Relaxed structures: SnSSe

In a sheet of SnSSe, every Sn atom was replaced by Ti, Ge, Zr or Hf. Each began in the structure of SnSSe, and the atoms and the in-plane lattice relaxed within its symmetry.

A sheet of HfSSe, relaxed in PBE (Quantum ESPRESSO):
3
Lattice="3.7111 0 0 -1.8556 3.2139 0 0 0 16.1084" pbc="T T F"
Se 1.856 1.071 6.534
Hf 0 0 8.16
S 0 2.143 9.549

A sheet of TiSSe, held on the lattice of SnSSe, relaxed in PBE (Quantum ESPRESSO):
3
Lattice="3.7835 0 0 -1.8918 3.2766 0 0 0 16.0722" pbc="T T F"
Se 1.892 1.092 6.66
Ti 0 0 8.173
S 0 2.184 9.348
